Computed properties of Zr2CB (Pmma)

Zr2CB was derived from Zr2CN (P2/m; itself made from ZrN by substitution) by replacing N by B.

How was it computed?
The geometry is from r2SCAN (our DFT code, 500 eV cutoff) under symmetry constraints. Values from PBEsol (our DFT code), the machine-learned potential SevenNet-0 and BEEF-vdW (VASP) follow a separate relaxation.

Computing times, on virtual CPUs of a shared AMD EPYC server
Method | k-points | One run
r2SCAN (our DFT code) | 8×13×7 | 77 s on 1 CPU
PBEsol (our DFT code) | 8×13×7 | 74 s on 1 CPU
BEEF-vdW (VASP) | 8×13×7 | not given
rSCAN (VASP) | 8×13×7 | not given
HSE06 (our DFT code) | 7×11×6 | 62 s on 6 CPUs
HISS+SOC (our DFT code) | 7×11×6 | 4.6 min on 16 CPUs
SevenNet-0 | n/a | under 1 s on 1 CPU
One run is the wall time to compute the 8-atom cell from scratch, at fixed geometry with those k-points, plus any analysis of its bands, orbitals and charges, which differs between methods.

A machine-learned potential finds that this structure, once disturbed, distorts and gains at least 33 meV per atom. The formation energy's elemental references include diamond-cubic C. BEEF-vdW is a GGA with nonlocal correlation for dispersion forces, fitted with surface chemistry in mind. The density of states is a broadened average over interpolated bands, and can be 20% or more from the value at the Fermi level itself.

Where are the atoms?
The crystal is orthorhombic (Pmma). Its primitive cell in extended XYZ format, in Å:
8
Lattice="5.3075 0 0 0 3.4601 0 0 0 6.0462" pbc="T T T"
C 0 0 0
C 2.654 0 0
B 0 1.73 3.023
B 2.654 1.73 3.023
Zr 3.981 0 1.941
Zr 1.327 1.73 0.954
Zr 3.981 1.73 5.092
Zr 1.327 0 4.105

What does the calculation predict?
Property | r2SCAN | PBEsol | SevenNet-0 | BEEF-vdW
Formation energy (eV/atom) | −0.671 | −0.607 | −0.568 | −0.584
Volume per atom (Å³) | 13.88 | 13.49 | 13.91 | 13.87
Bulk modulus (GPa) | n/a | 198 | 181 | n/a
Density of states at E_F (states/eV per atom) | 0.37 | 0.39 | n/a | 0.40
Shear modulus (GPa) | n/a | 119 | 88 | n/a
Debye temperature from elasticity (K) | n/a | 602 | 523 | n/a
Highest phonon at Γ (cm⁻¹) | n/a | 596 | 636 | n/a

It has no band gap in r2SCAN. It has none in HSE06 or HISS+SOC either.

What is known of its stability?
At 0 K, PBEsol finds no imaginary vibration at the zone centre, though SevenNet-0 finds it unstable, with imaginary vibration in a supercell of 32 atoms (down to 112i cm⁻¹).